Relaxed structures: BiSb3Se2Te4

Sheets with different numbers of (001) layers were taken from layered BiSb3Se2Te4, stacked as in the bulk. Indices refer to the conventional cell of the ordered crystal (Pm). On the hexagonal axes of the simpler crystal in which Sb and Bi aren't told apart, (001) is of the type {0001}. Each sheet stands free in vacuum, and its atoms and in-plane lattice relaxed.

A sheet of BiSb3Se2Te4 (Pm), 1 layer, relaxed in PBE+D3(BJ) (GPAW):
10
Lattice="4.1806 0 0 0 7.2512 0 0 0 20.1129" pbc="T T F"
Te 0 2.406 6.487
Te 2.09 6.053 6.507
Sb 2.09 3.628 8.208
Sb 0 0.003 8.26
Se 2.09 1.227 10.023
Se 0 4.814 9.994
Bi 2.09 6.043 11.832
Sb 0 2.398 11.851
Te 0 0.059 13.637
Te 2.09 3.56 13.604

A sheet of BiSb3Se2Te4 (Pm), 2 layers, relaxed in PBE+D3(BJ) (GPAW):
20
Lattice="4.1907 0 0 0 7.2679 0 0 0 29.9344" pbc="T T F"
Te 0 2.408 6.469
Te 2.095 6.065 6.49
Sb 2.095 3.63 8.183
Sb 0 7.267 8.234
Se 2.095 1.233 9.994
Se 0 4.819 9.966
Sb 0 2.403 11.816
Bi 2.095 6.057 11.789
Te 0 0.048 13.603
Te 2.095 3.577 13.571
Te 0 4.832 16.333
Te 2.095 1.218 16.373
Sb 0 2.423 18.124
Sb 2.095 6.053 18.065
Se 0 7.244 19.843
Se 2.095 3.651 19.874
Bi 2.095 1.212 21.677
Sb 0 4.827 21.697
Te 2.095 5.99 23.442
Te 0 2.481 23.476
